Crystal record: Sc2GeO4 (Fd-3m)

Sc2GeO4 was built from Sc2GeSe4 (Fd-3m) by replacing Se by O.

Method
We optimised the atoms and lattice with plane-wave r2SCAN in VASP, keeping the symmetry. For comparison we relaxed it with the hybrid HSE06 (VASP), PBEsol (VASP) and the machine-learned potential SevenNet-0.

Computing times, on virtual CPUs of a shared Intel Xeon server
Method | k-points | One run
r2SCAN (VASP) | 5×5×5 | 4.7 min on 1 CPU
PBEsol (VASP) | 5×5×5 | 2.2 min on 1 CPU
mBJ (VASP) | 5×5×5 | 4.8 min on 1 CPU
PBE0 (VASP) | 3×3×3 | 9.8 min on 12 CPUs
HSE06 (VASP) | 3×3×3 | 8.9 min on 16 CPUs
SevenNet-0 | n/a | under 1 s on 1 CPU
One run is the wall time to compute the 14-atom cell from scratch, at fixed geometry with those k-points, plus any analysis of its bands, orbitals and charges, which differs between methods. Semilocal runs correct the energies, forces and stresses of HSE06 (VASP) for a coarse k-mesh, and a single run's time leaves them out.

The HSE06 k-mesh is coarse, which can put its gap about 0.05 eV off.

Structure
Cubic, Fd-3m (No. 227, origin choice 1), with a = 9.035 Å
Sc 16c (0.125, 0.125, 0.125)
Ge 8b (0, 0, 1/2)
O 32e (0.140, 0.140, 0.360)

Sc has 6 O at 2.13 Å; Ge has 4 O at 2.19 Å.

Properties
Property | r2SCAN | HSE06 | PBEsol | SevenNet-0
Band gap (eV) | 2.32 | 3.30 | 1.90 | n/a
Formation energy (eV/atom) | −2.921 | −2.822 | −2.802 | −2.715
Volume per atom (Å³) | 13.17 | 13.17 | 12.95 | 13.66
Harmonic-mean electron mass (m_e) | 1.020 | 0.950 | 0.964 | n/a
Harmonic-mean hole mass (m_e) | 1.18 | 1.20 | 1.11 | n/a
Highest TO phonon at Γ (cm⁻¹) | n/a | n/a | 561 | 517

In r2SCAN the gap is indirect; the valence edge is mainly O p and Ge s; the conduction edge is mainly Sc d. mBJ in the program VASP disagrees on the harmonic-mean electron mass, giving 1.279 m_e.

Stability
At 0 K, r2SCAN finds it unstable against strain, though PBEsol finds no imaginary vibration at the zone centre.